Relaxed structures: Fe4Al

In Fe4Al, every Fe atom was replaced by Mn, Ru or Os. Each began in the structure of Fe4Al, and the atoms and the lattice relaxed within its symmetry.

Fe4Al (I4/m), spin-polarized, unstable to distortion according to a learned potential, relaxed in r2SCAN (GPAW):
{"group": "I4/m", "cell": {"a": 5.578, "c": 3.956}, "sites": [["Al", "2a", 0, 0, 0], ["Fe", "8h", 0.0954, 0.702, 0.5]]}

Mn4Al (I4/m), relaxed in r2SCAN (GPAW):
{"group": "I4/m", "cell": {"a": 6.28, "c": 2.795}, "sites": [["Al", "2a", 0, 0, 0], ["Mn", "8h", 0.1013, 0.693, 0.5]]}

Ru4Al (I4/m), relaxed in PBEsol (VASP):
{"group": "I4/m", "cell": {"a": 5.992, "c": 3.76}, "sites": [["Al", "2a", 0, 0, 0], ["Ru", "8h", 0.1003, 0.6945, 0.5]]}

Ru4Al (I4/m), relaxed in r2SCAN (GPAW):
{"group": "I4/m", "cell": {"a": 6.024, "c": 3.779}, "sites": [["Al", "2a", 0, 0, 0], ["Ru", "8h", 0.0999, 0.6948, 0.5]]}

Os4Al (I4/m), held on the lattice of Fe4Al, relaxed in PBEsol (VASP):
{"group": "I4/m", "cell": {"a": 5.478, "c": 3.821}, "sites": [["Al", "2a", 0, 0, 0], ["Os", "8h", 0.1054, 0.6981, 0.5]]}

Os4Al (I4/m), held on the lattice of Fe4Al, relaxed in r2SCAN (GPAW):
{"group": "I4/m", "cell": {"a": 5.578, "c": 3.956}, "sites": [["Al", "2a", 0, 0, 0], ["Os", "8h", 0.1042, 0.6975, 0.5]]}
